Computed properties of PdNi3GeSi (Pmma)

The starting structure is that of Ni2Si (P6_3/mmc), with 1/4 of the Ni replaced by Pd and 1/2 of the Si replaced by Ge in one ordered arrangement.

Method
VASP relaxed the cell in PBE, with PBE PAW potentials (Si, Ni, Ge_d, Pd), a 500 eV cutoff, Gaussian smearing of 0.1 eV. A copy was also relaxed with the machine-learned potential PET-OMat-S and r2SCAN (VASP).

Computing times, on virtual CPUs of a shared server
Method | k-points | One run
PBE (VASP) | 7×9×4 | 2.3 min on 4 CPUs
r2SCAN (VASP) | 7×9×4 | 2.9 min on 16 CPUs
PET-OMat-S | n/a | under 1 s on 1 CPU
One run is the wall time to compute the 12-atom cell from scratch, at fixed geometry with those k-points, plus any analysis of its bands, orbitals and charges, which differs between methods.

A machine-learned potential finds that this structure, once disturbed, distorts and gains at least 21 meV per atom. The density of states is a broadened average over interpolated bands, and can be 20% or more from the value at the Fermi level itself. The properties listed below are for a state with no moment on Ni. The k-mesh alone can make changes of about 3% in the density of states, so its trend here is hardly resolved.

Structure
Orthorhombic, Pmma (No. 51), with a = 5.008 Å, b = 3.697 Å, c = 8.174 Å
Si 2e (3/4, 0, 0.097)
Ni 2e (1/4, 0, 0.191), 2b (0, 1/2, 0), 2c (0, 0, 1/2)
Ge 2f (1/4, 1/2, 0.378)
Pd 2f (1/4, 1/2, 0.710)

Stability
At 0 K, PET-OMat-S finds it unstable, with imaginary vibration at the zone centre (down to 51i cm⁻¹).

Properties
Formation energy (eV/atom): PBE gives −0.378, PET-OMat-S gives −0.380
Volume per atom (Å³): PBE gives 12.61, PET-OMat-S gives 12.55, r2SCAN gives 12.23
Bulk modulus (GPa): PET-OMat-S gives 173
Density of states within 0.4 eV of E_F (states/eV per atom): PBE gives 0.58, r2SCAN gives 0.53

It has no band gap in PBE, and the states at the Fermi level are mainly Ni d.